Computed properties of TaNb2MoC4 (Cm)

TaNb2MoC4 was derived from TaNb2MoC4 (C2/m; itself made from TiTaC2 by substitution) by rearranging the Nb and Ta atoms into a pattern of space group Cm.

r2SCAN: meta-GGA DFT (our DFT code), gave the structure
HSE06: hybrid DFT (our DFT code), relaxed for itself
PBEsol: plane-wave DFT (our DFT code), relaxed for itself

Computing times, on virtual CPUs of a shared AMD EPYC server
Method | k-points | One run
r2SCAN (our DFT code) | 12×12×7 | 2.6 min on 1 CPU
r2SCAN (VASP) | 12×12×7 | not given
PBEsol (our DFT code) | 12×12×7 | 94 s on 1 CPU
r2SCAN-L (VASP) | 12×12×7 | not given
r2SCAN+SOC (our DFT code) | 12×12×7 | 2.3 min on 4 CPUs
HSE06 (our DFT code) | 10×10×6 | 92 s on 6 CPUs
HSEsol (our DFT code) | 10×10×6 | 84 s on 6 CPUs
PBEsol+DMFT (w2dynamics) | 12×12×6 | not given
One run is the wall time to compute the 8-atom cell from scratch, at fixed geometry with those k-points, plus any analysis of its bands, orbitals and charges, which differs between methods. DMFT's k-points and times are for primitive cells, which can have fewer atoms, and one run covers its bands and all the iterations of its loop.

The formation energy's elemental references include diamond-cubic C. HSE06 tends to make a metal's bands too wide and its moments too large, so a GGA is often nearer to measurement. The density of states is a broadened average over interpolated bands, and can be 20% or more from the value at the Fermi level itself. The k-mesh alone can make changes of about 3% in the density of states, so its trend here is hardly resolved.

The crystal is monoclinic (Cm). Its primitive cell in POSCAR format:
TaNb2MoC4
1.0
-5.1972 -1.5701 0.0037
-5.1968 1.5714 0.0036
0.9478 -0.0003 -5.3991
C Nb Ta Mo
4 2 1 1
Direct
0.126 0.126 0.3791
0.3738 0.3738 0.1185
0.6257 0.6257 0.872
0.8751 0.8751 0.6299
0.7586 0.7586 0.2559
0.0001 0.0001 0.0074
0.25 0.25 0.7474
0.4907 0.4907 0.4897

At 0 K, PBEsol finds no imaginary vibration at the zone centre, though the machine-learned potential PET-OMat-S finds it unstable, with imaginary vibration in a supercell of 64 atoms (down to 137i cm⁻¹).

Method | Formation energy (eV/atom) | Volume per atom (Å³) | Bulk modulus (GPa) | Density of states at E_F (states/eV per atom)
r2SCAN | −0.523 | 11.02 | n/a | 0.26
HSE06 | −0.509 | 10.83 | n/a | 0.19
PBEsol | −0.479 | 10.79 | 329 | 0.32

It has no band gap in r2SCAN, and the states at the Fermi level are mainly Mo d and Nb d. It has none in HSE06 or HSEsol either. Dynamical mean-field theory (PBEsol+DMFT in w2dynamics; U = 3.2 eV and J = 0.53 eV on Mo d; U = 3 eV and J = 0.48 eV on Nb d) describes the paramagnet at 600 K. Such results depend on U and J. The paramagnet is a Fermi liquid. It has a mass enhancement of 1.1 and no large unscreened d moment.